Relaxed structures from a DFT study of Ge on Sn's site in SnO (P4/nmm)

They can include metastable forms and reference structures, such as a clean host or a free molecule. Learned potentials proposed many of the starting structures, and made any amorphous part.

A periodic cell (GeO24Sn23), relaxed in r2SCAN+rVV10:
48
Lattice="7.5891 -3.7946 4.7668 3.7946 7.5891 -4.7668 -3.7946 7.5891 4.7668" pbc="T T T"
Sn 2.84 6.647 -1.151
Sn 6.627 6.634 -1.154
Sn 2.834 2.831 -1.147
Sn 2.837 10.431 -1.146
O 2.796 0.946 0.029
O 0.95 2.791 0.023
O 4.728 2.832 0
O 8.55 2.864 -0.004
O 2.835 4.732 -0.012
O 6.631 4.742 0.012
O 0.953 6.639 0.015
O 4.732 6.639 0.01
O 2.844 8.539 0.011
O 6.635 8.532 0.002
O 0.948 10.44 0.017
O 4.737 10.439 0.005
Ge 0.955 0.954 0.995
Sn 4.73 0.952 1.165
Sn 0.955 4.725 1.16
Sn 4.735 4.74 1.153
Sn 8.557 4.75 1.158
Sn 0.946 8.54 1.161
Sn 4.743 8.541 1.162
Sn 0.95 12.36 1.161
Sn 6.65 -0.959 3.618
Sn 2.834 2.835 3.602
Sn 6.652 2.839 3.619
Sn 6.652 6.644 3.618
Sn -0.96 6.654 3.62
Sn 2.846 6.654 3.616
Sn 2.842 10.437 3.625
Sn 6.653 10.451 3.616
O 2.843 4.744 4.75
O 6.689 -2.84 4.787
O 4.745 -0.957 4.754
O 6.659 0.935 4.766
O 4.742 2.837 4.751
O 6.643 4.74 4.762
O -0.958 4.755 4.764
O 4.751 6.647 4.765
O -2.846 6.696 4.786
O 0.943 6.661 4.763
O 2.855 8.546 4.782
O 6.657 8.553 4.757
Sn 4.745 0.946 5.909
Sn 4.742 4.74 5.905
Sn 0.952 4.751 5.911
Sn 4.756 8.546 5.917

A periodic cell (GeO50Sn49), relaxed in r2SCAN+rVV10:
100
Lattice="0 -11.3837 4.7668 -7.5891 3.7946 9.5336 -11.3837 3.7946 -4.7668" pbc="T T T"
Sn -12.332 2.853 -1.161
Sn -8.549 2.857 -1.166
Sn -12.321 -0.954 -1.149
Sn -8.554 -0.95 -1.148
O -10.436 -4.803 0.015
O -12.319 -2.863 -0.002
O -8.558 -2.857 0.002
O -4.747 -2.844 0.006
O -10.438 -0.953 0.018
O -6.655 -0.951 -0.002
O -2.839 -0.937 -0.004
O -4.749 0.948 0.019
O -12.333 0.951 -0.004
O -8.55 0.957 -0.008
O -14.231 2.846 -0.005
O -10.439 2.852 -0.005
Ge -10.432 -6.635 0.981
Sn -2.839 -2.842 1.149
Sn -14.228 0.946 1.147
Sn -6.664 -6.637 1.165
Sn -10.44 -2.871 1.169
Sn -6.65 -2.85 1.151
Sn -2.828 0.946 1.169
Sn -10.44 0.956 1.152
Sn -6.655 0.954 1.151
Sn -14.234 4.743 1.155
Sn -0.94 -8.555 3.616
Sn -4.744 -8.549 3.617
Sn -12.328 -4.755 3.606
Sn -8.547 -4.755 3.606
Sn -4.742 -4.75 3.611
Sn -12.336 -0.95 3.612
Sn -8.542 -0.951 3.609
Sn -4.744 -0.949 3.612
Sn -8.544 2.848 3.612
Sn -16.139 2.851 3.62
Sn -12.34 2.853 3.615
O -0.899 -10.435 4.792
O -2.837 -8.556 4.762
O -6.649 -8.537 4.757
O -12.336 -6.642 4.777
O -8.544 -6.641 4.776
O -4.74 -6.649 4.767
O -6.642 -4.75 4.757
O -2.839 -4.752 4.76
O -14.229 -4.748 4.759
O -10.438 -4.749 4.768
O -12.334 -2.852 4.763
O -8.543 -2.852 4.762
O -4.743 -2.851 4.764
O -6.644 -0.95 4.76
O -14.23 -0.949 4.765
O -10.438 -0.949 4.763
O -16.13 0.949 4.771
O -8.543 0.948 4.765
O -4.748 0.946 4.769
O -12.338 0.951 4.766
O -6.641 2.845 4.757
O -14.24 2.854 4.767
O -10.441 2.85 4.765
O -16.145 4.761 4.767
O -12.34 4.754 4.772
O -18.026 6.702 4.782
Sn -10.439 -6.642 5.926
Sn -6.642 -6.644 5.917
Sn -2.841 -6.65 5.915
Sn -14.23 -2.851 5.915
Sn -6.646 -2.852 5.912
Sn -10.438 -2.849 5.917
Sn -14.233 0.95 5.92
Sn -10.439 0.95 5.917
Sn -6.646 0.95 5.917
Sn -18.027 4.771 5.932
Sn -14.239 4.754 5.918
Sn -4.742 -8.542 8.375
Sn -16.14 -4.727 8.383
Sn -12.334 -4.731 8.386
Sn -8.539 -4.744 8.382
Sn -4.744 -4.742 8.379
Sn -16.14 -0.956 8.383
Sn -12.332 -0.952 8.387
Sn -8.526 -0.945 8.383
Sn -12.337 2.853 8.388
Sn -8.529 2.861 8.386
O -8.541 -6.64 9.54
O -4.742 -6.644 9.53
O -14.243 -4.724 9.529
O -10.435 -4.74 9.535
O -6.639 -4.745 9.529
O -8.535 -2.846 9.536
O -14.242 -0.959 9.528
O -10.425 -0.944 9.53
O -8.524 0.964 9.532
O -16.185 -2.842 9.556
O -12.334 -2.84 9.553
O -6.641 -0.944 9.551
Sn -10.439 -6.637 10.69
Sn -6.638 -6.643 10.683
Sn -10.431 -2.842 10.69
Sn -6.642 -2.848 10.691

A periodic cell (GeO24Sn23), relaxed in HSE06:
48
Lattice="7.5891 -3.7946 4.7668 3.7946 7.5891 -4.7668 -3.7946 7.5891 4.7668" pbc="T T T"
Sn 2.833 2.83 -1.135
Sn 2.84 6.645 -1.138
Sn 6.629 6.635 -1.138
Sn 2.837 10.43 -1.134
O 2.794 0.946 0.026
O 0.95 2.79 0.022
O 4.728 2.831 -0.001
O 8.551 2.865 -0.001
O 2.834 4.731 -0.014
O 6.631 4.743 0.013
O 0.953 6.639 0.014
O 4.732 6.638 0.009
O 2.843 8.539 0.009
O 6.635 8.533 0.003
O 0.948 10.439 0.016
O 4.738 10.438 0.004
Ge 0.956 0.954 0.98
Sn 4.728 0.951 1.149
Sn 0.956 4.725 1.145
Sn 4.733 4.739 1.137
Sn 8.558 4.752 1.145
Sn 0.947 8.54 1.146
Sn 4.741 8.54 1.145
Sn 0.951 12.36 1.146
Sn 6.648 -0.959 3.633
Sn 2.836 2.835 3.619
Sn 6.651 2.839 3.634
Sn 6.65 6.644 3.633
Sn -0.961 6.652 3.633
Sn 2.848 6.655 3.632
Sn 2.844 10.438 3.641
Sn 6.652 10.451 3.631
O 6.689 -2.84 4.787
O 4.746 -0.956 4.756
O 6.659 0.935 4.767
O 4.743 2.837 4.754
O 2.843 4.745 4.751
O 6.643 4.741 4.762
O -0.959 4.754 4.761
O 4.752 6.648 4.767
O -2.846 6.695 4.786
O 0.943 6.66 4.762
O 2.855 8.547 4.783
O 6.657 8.553 4.758
Sn 4.745 0.947 5.897
Sn 4.742 4.741 5.893
Sn 0.951 4.75 5.894
Sn 4.757 8.547 5.904

A periodic cell (GeO24Sn23), relaxed in DD-RSH-CAM:
48
Lattice="7.5891 -3.7946 4.7668 3.7946 7.5891 -4.7668 -3.7946 7.5891 4.7668" pbc="T T T"
Sn 2.833 2.83 -1.118
Sn 2.84 6.645 -1.121
Sn 6.629 6.635 -1.12
Sn 2.837 10.43 -1.117
O 2.794 0.945 0.026
O 0.95 2.791 0.022
O 4.729 2.831 -0.001
O 8.551 2.865 -0.001
O 2.833 4.731 -0.014
O 6.631 4.743 0.013
O 0.953 6.639 0.014
O 4.732 6.638 0.009
O 2.843 8.539 0.009
O 6.635 8.533 0.003
O 0.948 10.439 0.016
O 4.738 10.438 0.003
Ge 0.956 0.954 0.962
Sn 4.728 0.951 1.132
Sn 0.956 4.725 1.128
Sn 4.733 4.739 1.119
Sn 8.558 4.752 1.128
Sn 0.947 8.54 1.128
Sn 4.741 8.541 1.128
Sn 0.951 12.36 1.129
Sn 2.836 2.835 3.636
Sn 2.848 6.655 3.65
Sn 6.652 10.451 3.648
Sn 6.649 -0.959 3.65
Sn 6.651 2.839 3.651
Sn 6.651 6.644 3.651
Sn -0.961 6.652 3.65
Sn 2.844 10.438 3.659
O 6.689 -2.84 4.787
O 4.746 -0.956 4.756
O 6.658 0.935 4.767
O 4.744 2.837 4.754
O 2.842 4.745 4.751
O 6.643 4.741 4.763
O -0.959 4.754 4.761
O 4.752 6.648 4.767
O -2.846 6.695 4.786
O 0.943 6.66 4.762
O 2.855 8.547 4.784
O 6.657 8.553 4.758
Sn 4.745 0.947 5.88
Sn 4.742 4.742 5.876
Sn 0.95 4.75 5.877
Sn 4.757 8.547 5.887
